Computed properties of Ga6AsSb5 (Pmm2)

The starting structure is that of GaSb (F-43m), with 1/6 of the Sb replaced by As in one ordered arrangement.

We optimised the atoms and lattice with plane-wave r2SCAN in our DFT code, keeping the symmetry. We then ran the hybrid HSE06 (VASP) on the result.

Computing times, on virtual CPUs of a shared AMD EPYC server
Method | k-points | One run
r2SCAN (our DFT code) | 6×2×4 | 1.7 min on 1 CPU
rMS-RPBEl (VASP) | 6×2×4 | not given
mBJ (VASP) | 6×2×4 | not given
r2SCAN50 (VASP) | 3×1×2 | not given
HSE06 (VASP) | 3×1×2 | not given
One run is the wall time to compute the 12-atom cell from scratch, at fixed geometry with those k-points, plus any analysis of its bands, orbitals and charges, which differs between methods.

Spin-orbit coupling is left out of the properties listed below, though the crystal holds Sb. For the thermal conductivity, force constants were fitted to randomly displaced supercells, with k-meshes of their own, for the phonons' Boltzmann equation with three-phonon, four-phonon and isotope scattering. The crystal is perfect, ordered and at its 0 K volume, and conduction and scattering by electrons are left out. With r2SCAN or PBEsol, half of about 90 measured crystals came within a fifth and nine in ten within a factor of 2, not counting the softest and most anharmonic, for which no value is given. Where a gap was too narrow for Born charges, long-range dipole forces are left out, which in tests changed a value by up to about 10%. A random alloy can conduct several times less than an ordered one, and tens of times less if its masses differ widely. A learned potential lacks long-range dipole forces, and is typically 10 to 25% from DFT.

Orthorhombic, Pmm2 (No. 25), with a = 4.289 Å, b = 12.869 Å, c = 6.034 Å
Ga 1a (0, 0, 0.005), 2h (1/2, 0.1690, 0.505), 2g (0, 0.3446, 0.006), 1d (1/2, 1/2, 0.474)
As 1b (0, 1/2, 0.249)
Sb 2g (0, 0.1715, 0.250), 2h (1/2, 0.3392, 0.749), 1c (1/2, 0, 0.752)

Band gap (eV): r2SCAN gives 0.28, HSE06 gives 0.70
Formation energy (eV/atom): r2SCAN gives −0.254
Volume per atom (Å³): r2SCAN gives 27.75
Mean lattice thermal conductivity at 300 K (W/(m K)): r2SCAN gives 21.9

The r2SCAN gap is so narrow that the bands may be crossed or inverted. r2SCAN50 typically makes a semiconductor's gap 2.2 eV too wide. The hybrid r2SCAN50 in the program VASP disagrees on the band gap, giving 2.78 eV. rMS-RPBEl typically makes a semiconductor's gap 0.8 eV too narrow. rMS-RPBEl in the program VASP disagrees on the band gap, giving 0.00 eV.

At 0 K, r2SCAN finds no imaginary vibration at the zone centre.